Relaxed structures: NaAlF4

In NaAlF4, a fraction x of the Al atoms was replaced by Ga. Every composition used one cell of 12 atoms with 2 of these sites, and the atoms and the lattice relaxed.

Na2AlGaF8 (Amm2), relaxed in PBEsol (VASP):
{"group": "Amm2", "cell": {"a": 5.342, "b": 3.73, "c": 15.16}, "sites": [["Al", "2b", 0.5, 0, 0.0874], ["F", "2a", 0, 0, 0.4212], ["F", "2b", 0.5, 0, 0.5852], ["F", "4c", 0.2434, 0, 0.8258], ["F", "4c", 0.2583, 0, 0.0026], ["F", "4c", 0.2636, 0, 0.1705], ["Ga", "2a", 0, 0, 0.9141], ["Na", "2a", 0, 0, 0.692], ["Na", "2b", 0.5, 0, 0.3024]]}

NaGaF4 (Cmcm), unstable to distortion according to a learned potential, relaxed in r2SCAN (VASP):
{"group": "Cmcm", "cell": {"a": 3.795, "b": 15.246, "c": 5.372}, "sites": [["F", "4a", 0, 0, 0], ["F", "4c", 0, 0.4144, 0.25], ["F", "8f", 0, 0.1756, 0.5052], ["Ga", "4c", 0, 0.0889, 0.75], ["Na", "4c", 0, 0.3038, 0.75]]}

NaGaF4 (Cmcm), unstable to distortion according to a learned potential, relaxed in PBEsol (VASP):
{"group": "Cmcm", "cell": {"a": 3.814, "b": 15.33, "c": 5.401}, "sites": [["F", "4a", 0, 0, 0], ["F", "4c", 0, 0.4151, 0.25], ["F", "8f", 0, 0.1748, 0.5064], ["Ga", "4c", 0, 0.0885, 0.75], ["Na", "4c", 0, 0.3051, 0.75]]}
